CdPbPSb (R3m)

CdPbPSb was built from CdGePSb (R3m; itself made from AlP by substitution) by replacing Ge by Pb.

PBEsol: plane-wave DFT (VASP), gave the structure
PET-OMAD-S: machine-learned potential, relaxed for itself

Computing times, on virtual CPUs of a shared server
Method | k-points | One run
PBEsol (VASP) | 11×11×11 | 2.8 min on 1 CPU
r2SCAN (VASP) | 11×11×11 | 3.7 min on 2 CPUs
PET-OMAD-S | n/a | under 1 s on 1 CPU
One run is the wall time to compute the 4-atom cell from scratch, at fixed geometry with those k-points, plus any analysis of its bands, orbitals and charges, which differs between methods.

The density of states is a broadened average over interpolated bands, and can be 20% or more from the value at the Fermi level itself. The formation energy's elemental references include orthorhombic P. The Fermi velocity is from interpolated bands, which at times puts it 10 to 20% too low.

data_CdPbPSb
_symmetry_space_group_name_H-M 'R3m'
_symmetry_Int_Tables_number 160
_cell_length_a 4.456
_cell_length_b 4.456
_cell_length_c 21.985
_cell_angle_alpha 90
_cell_angle_beta 90
_cell_angle_gamma 120
loop_
_atom_site_label
_atom_site_fract_x
_atom_site_fract_y
_atom_site_fract_z
P1 0 0 0.38
Pb1 0 0 0.0032
Cd1 0 0 0.4953
Sb1 0 0 0.8715

Property | PBEsol | PET-OMAD-S
Formation energy (eV/atom) | 0.211 | 0.232
Volume per atom (Å³) | 31.51 | 31.43
Density of states at E_F (states/eV per atom) | 0.39 | n/a
Mean Fermi velocity (10⁵ m/s) | 4.5 | n/a

It has no band gap in PBEsol. Local-orbital RPBE in the program SIESTA disagrees on the volume per atom, giving 34.95 Å³.

At 0 K, PET-OMAD-S finds almost no stiffness against one strain. In PBEsol it is unstable against its elements.